In2Ga3Sb5 (C2)

In2Ga3Sb5 was derived from In2Ga3As5 (C2; itself made from GaAs by substitution) by replacing As by Sb.

We optimised the atoms and lattice with plane-wave PBE, keeping the symmetry. We then ran the hybrid HSE06 on the result. For comparison we relaxed it with r2SCAN+SOC.

Computing times, on virtual CPUs of a shared Intel Xeon (Granite Rapids) server
Method | k-points | Work | Runs | Total CPU time
PBE | 5×5×4 or 6×6×5 | 5 cells of 10 atoms, relaxed, some with phonons and elastic constants | 244 | 4 h
r2SCAN+SOC | 5×5×4 | 2 cells of 10 atoms, relaxed, with phonons and elastic constants | 93 | 47 h
HSE06 | 3×3×2 or 3×3×3 | 5 cells of 10 atoms, fixed geometry | 5 | 44 min
This crystal was computed as one of a series. A total includes any relaxation, mostly from another method's geometry, and further runs for band edges, spin states, other properties or references, whose cells and meshes can differ.

The hardness isn't simulated, but is estimated as 0.151 times the shear modulus, by Teter's empirical rule. In tests on known covalent crystals, that was typically within 20% of the measured hardness, and at times 50% off. It leaves out the hardening of real samples by alloying, dopants and other defects.

Monoclinic, C2 (No. 5), with a = 14.235 Å, b = 6.385 Å, c = 10.067 Å, β = 134.8°
Ga 4c (0.1040, 0.300, 0.8070), 2a (0, 0.802, 0)
Sb 4c (0.1950, 0.563, 0.0874), 4c (0.0876, 0.050, 0.2846), 2b (0, 0.521, 1/2)
In 4c (0.3003, 0.300, 0.3969)

In has 4 Sb at 2.86 to 2.87 Å; Ga has 4 Sb at 2.69 to 2.71 Å.

Band gap (eV): PBE gives 0.00, HSE06 gives 0.23, r2SCAN+SOC gives 0.00
Formation energy (eV/atom): PBE gives −0.142
Volume per atom (Å³): PBE gives 32.46, r2SCAN+SOC gives 31.26
Bulk modulus (GPa): PBE gives 41, r2SCAN+SOC gives 48
Vickers hardness estimate (GPa): PBE gives 3.7, r2SCAN+SOC gives 4.3
Shear modulus (GPa): PBE gives 24, r2SCAN+SOC gives 28

It has no band gap in PBE. The machine-learned potential SevenNet-l3i5 disagrees on the Vickers hardness estimate, giving 2.4 GPa.

At 0 K, PBE finds no imaginary vibration at the zone centre.